Crystal record: Fe3RuB4 (C2)

This crystal was derived from RuB (Immm) by replacing 75% of the Ru by Fe in an ordered pattern.

Method
The geometry is from r2SCAN (our DFT code, 500 eV cutoff) under symmetry constraints. Values from PBEsol (our DFT code) follow a separate relaxation.

Computing times, on virtual CPUs of a shared AMD EPYC server
Method | k-points | One run
r2SCAN (our DFT code) | 10×10×7 | 1.9 min on 1 CPU
PBEsol (our DFT code) | 10×10×7 | 60 s on 1 CPU
RPA@r2SCAN (VASP) | n/a | not given
One run is the wall time to compute the 8-atom cell from scratch, at fixed geometry with those k-points, plus any analysis of its bands, orbitals and charges, which differs between methods. The RPA's time for a cell covers about twenty starts of its program, on the primitive cell and several k-meshes, which count as one run.

The properties listed below are for a state with no moment on Fe. The density of states is a broadened average over interpolated bands, and can be 20% or more from the value at the Fermi level itself.

Properties
Formation energy (eV/atom): r2SCAN gives −0.054, PBEsol gives −0.289
Volume per atom (Å³): r2SCAN gives 8.80, PBEsol gives 8.69
Bulk modulus (GPa): PBEsol gives 294
Density of states within 0.4 eV of E_F (states/eV per atom): r2SCAN gives 0.48, PBEsol gives 0.55

It has no band gap in r2SCAN, and the states at the Fermi level are mainly Fe d.

Stability
At 0 K, r2SCAN finds no imaginary vibration at the zone centre. Its r2SCAN energy of mixing from RuB and FeB in the Immm structure is +33 meV/atom. The RPA's numerical error is about 5 meV per atom in a crystal with a clear gap and 15 in one without, or at times three times that, so it doesn't resolve smaller differences. Its formation energies count from magnetic elements whose own energies can be 0.1 to 0.2 eV per atom off. In RPA@r2SCAN (VASP), at the r2SCAN geometry, this crystal's formation energy from the elements is −0.114 eV/atom, and its energy of mixing from RuB and FeB in the Immm structure is 17.2 meV/atom.

Structure
The crystal is monoclinic (C2). Its primitive cell in JSON:
{"lattice_angstrom": [[-1.3783, 2.3484, 2.7202], [1.3783, -2.3484, 2.7202], [2.7525, 4.6944, 0.0]], "species": ["B", "B", "B", "B", "Fe", "Fe", "Fe", "Ru"], "fractional": [[0.1571, 0.8524, 0.167], [0.6537, 0.3334, 0.6475], [0.3334, 0.6537, 0.3525], [0.8524, 0.1571, 0.833], [0.2567, 0.2567, 0.0], [0.7534, 0.7534, 0.5], [0.2438, 0.2438, 0.5], [0.7495, 0.7495, 0.0]]}